Cubic Hg4Po3Te from first principles

Hg4Po3Te was modelled from HgPo (Fm-3m) by replacing 25% of the Po by Te in an ordered pattern.

Method
Our DFT code relaxed the cell in r2SCAN, with our DFT code's soft PAW datasets, plane waves to 600 eV, Gaussian smearing of 0.1 eV. A copy was also relaxed with the hybrid HSE06 (our DFT code), PBEsol (our DFT code) and the machine-learned potential PET-MAD-S 1.6.

Computing times, on virtual CPUs of a shared AMD EPYC server
Method | k-points | One run
r2SCAN (our DFT code) | 6×6×6 | 59 s on 1 CPU
PBEsol (our DFT code) | 6×6×6 | 47 s on 1 CPU
SCAN (VASP) | 6×6×6 | not given
OFR2 (VASP) | 6×6×6 | not given
HSE06 (our DFT code) | 5×5×5 | 43 s on 12 CPUs
PET-MAD-S 1.6 | n/a | under 1 s on 1 CPU
One run is the wall time to compute the 8-atom cell from scratch, at fixed geometry with those k-points, plus any analysis of its bands, orbitals and charges, which differs between methods.

r2SCAN: This metal's shear constants change too much with the k-mesh or smearing to give. Spin-orbit coupling splits the 6p bands of Po by 2 eV or more, so the gaps, masses and densities of states of a method without it are rough. HSE06 tends to make a metal's bands too wide and its moments too large, so a GGA is often nearer to measurement. The density of states is a broadened average over interpolated bands, and can be 20% or more from the value at the Fermi level itself.

Structure
The crystal is cubic (Pm-3m). Its primitive cell in extended XYZ format, in Å:
8
Lattice="-6.2112 0 0 0 0 6.2112 0 6.2112 0" pbc="T T T"
Hg 0 0 0
Hg 0 3.106 3.106
Hg -3.106 3.106 0
Hg -3.106 0 3.106
Te -3.106 3.106 3.106
Po -3.106 0 0
Po 0 0 3.106
Po 0 3.106 0

Properties
Property | r2SCAN | HSE06 | PBEsol | PET-MAD-S 1.6
Formation energy (eV/atom) | −0.004 | −0.023 | −0.015 | 0.008
Volume per atom (Å³) | 29.95 | 29.71 | 28.68 | 29.88
Bulk modulus (GPa) | 50 | 51 | 56 | 47
Density of states within 0.4 eV of E_F (states/eV per atom) | 0.53 | 0.46 | 0.53 | n/a

It has no band gap in r2SCAN, and the states at the Fermi level are mainly Po p and Te p. It has none in HSE06 either.

Stability
At 0 K, PBEsol finds no imaginary vibration at the zone centre, though PET-MAD-S 1.6 finds it unstable, with imaginary vibration in a supercell of 64 atoms (down to 27i cm⁻¹). Its r2SCAN energy of mixing from HgPo and HgTe in the Fm-3m structure is +4 meV/atom.